Relaxed structures: InBi

Films of InBi with (110) faces were cut to different thicknesses. Each has the bulk's composition, and bare surfaces. The in-plane lattice was held at the bulk's, and all atoms relaxed.

The (110) surface of InBi (F-43m), 11.8 Å film, relaxed in PBEsol (GPAW):
10
Lattice="6.702 0 0 0 4.739 0 0 0 22.4781" pbc="T T F"
Bi 5.129 0 6.207
In 3.728 2.37 7.094
In 6.504 0 8.769
Bi 1.498 2.37 8.905
Bi 4.937 0 11.239
In 3.233 2.37 11.239
Bi 1.498 2.37 13.573
In 6.504 0 13.709
In 3.728 2.37 15.384
Bi 5.129 0 16.271

The (110) surface of InBi (F-43m), 14.2 Å film, relaxed in PBEsol (GPAW):
12
Lattice="6.702 0 0 0 4.739 0 0 0 24.8476" pbc="T T F"
Bi 5.094 0 6.164
In 3.733 2.37 7.137
In 6.558 0 8.67
Bi 1.531 2.37 8.996
Bi 4.949 0 11.125
In 3.267 2.37 11.355
In 6.618 0 13.492
Bi 1.598 2.37 13.722
Bi 4.882 0 15.852
In 3.207 2.37 16.177
In 0.382 0 17.711
Bi 1.743 2.37 18.684
